Relaxed structures: TaGe2Sb

Films of TaGe2Sb with (11-20) faces were cut to different thicknesses. Each has the bulk's composition, and bare surfaces. Indices refer to the conventional cell of the ordered crystal (R3m). The in-plane lattice was held at the bulk's, and all atoms relaxed.

The (11-20) surface of TaGe2Sb (R3m), 3.7 Å film, relaxed in PBEsol (GPAW):
8
Lattice="7.2242 -0.0001 0 -1.8674 6.0816 0 0 0 14.8365" pbc="T T F"
Ge 0.45 3.482 5.985
Ge 0.413 1.006 6.352
Sb 3.069 3.587 6.552
Ta 5.442 2.568 6.98
Ta 4.509 5.609 7.857
Sb 4.003 0.546 8.285
Ge -0.52 4.046 8.485
Ge 1.384 0.441 8.851

The (11-20) surface of TaGe2Sb (R3m), 5.5 Å film, relaxed in PBEsol (GPAW):
12
Lattice="7.2242 -0.0001 0 -1.8674 6.0816 0 0 0 16.6729" pbc="T T F"
Ge 0.314 0.988 6.102
Sb 3.725 0.241 6.41
Ge 0.874 3.52 6.587
Ta 5.443 2.302 7.035
Ta 6.145 0.079 8.336
Ge 1.737 0.722 8.336
Sb 3.113 3.545 8.336
Ge -0.78 4.357 8.336
Ta 5.443 2.302 9.638
Ge 0.874 3.52 10.086
Sb 3.725 0.241 10.263
Ge 0.314 0.988 10.571

The (11-20) surface of TaGe2Sb (R3m), 7.3 Å film, relaxed in PBEsol (GPAW):
16
Lattice="7.2242 -0.0001 0 -1.8674 6.0816 0 0 0 18.5094" pbc="T T F"
Ge -0.04 0.775 5.881
Ge 0.777 3.319 6.319
Sb 3.936 0.211 6.689
Ta 5.577 2.361 7.332
Ge 1.509 0.936 7.883
Sb 3.115 3.409 7.954
Ge -0.488 4.432 8.356
Ta 4.363 5.842 8.474
Ta 5.297 2.801 10.035
Ge 0.446 1.391 10.153
Sb 4.049 0.368 10.556
Ge 0.575 3.977 10.627
Ta 4.643 5.402 11.178
Sb 3.003 3.252 11.82
Ge 1.711 0.279 12.191
Ge -0.974 3.816 12.628
